Crystal record: Mg2Cd2SeS3 (Cm)

Mg2Cd2SeS3 was built from MgCdS2 (P3m1; itself made from CdS by substitution) by replacing 25% of the S by Se in an ordered pattern.

The geometry is from PBEsol (420 eV cutoff) under symmetry constraints. Values from the machine-learned potential PET-OMAD-S follow a separate relaxation.

Computing times, on virtual CPUs of a shared Intel Xeon (Granite Rapids) server
Method | k-points | One run
PBEsol | 6×6×6 | 2.6 min on 1 CPU
PET-OMAD-S | n/a | under 1 s on 1 CPU
One run is the wall time to compute the 8-atom cell from scratch, at fixed geometry with those k-points, plus any analysis of its bands, orbitals and charges, which differs between methods.

The formation energy's elemental references include the S8 molecule.

data_Mg2Cd2SeS3
_symmetry_space_group_name_H-M 'Cm'
_symmetry_Int_Tables_number 8
_cell_length_a 15.091
_cell_length_b 4.124
_cell_length_c 7.141
_cell_angle_alpha 90
_cell_angle_beta 118.24
_cell_angle_gamma 90
loop_
_atom_site_label
_atom_site_fract_x
_atom_site_fract_y
_atom_site_fract_z
Mg1 0.4981 0 0.8409
Mg2 0.0039 0 0.3276
Se1 0.4427 0 0.4419
S1 0.9419 0 0.9424
S2 0.6825 0 0.0154
S3 0.1882 0 0.5222
Cd1 0.2462 0 0.2439
Cd2 0.7505 0 0.753

Property | Method and value
Band gap (eV) | PBEsol gives 1.77
Formation energy (eV/atom) | PBEsol gives −0.988, PET-OMAD-S gives −0.982
Volume per atom (Å³) | PBEsol gives 24.47, PET-OMAD-S gives 24.48
Mean static permittivity | PBEsol gives 8.2
Bulk modulus (GPa) | PBEsol gives 57, PET-OMAD-S gives 55
Harmonic-mean electron mass (m_e) | PBEsol gives 0.175
Harmonic-mean hole mass (m_e) | PBEsol gives 0.58
Mean electronic permittivity | PBEsol gives 5.25

In PBEsol the gap is direct in this ordered cell; the valence edge is mainly S p and Se p; the conduction edge is mainly Cd s and S s.

At 0 K, PBEsol finds no imaginary vibration at the zone centre. Its PBEsol energy of mixing from MgCdS2 and MgCdSe2 in the P3m1 structure is +10 meV/atom.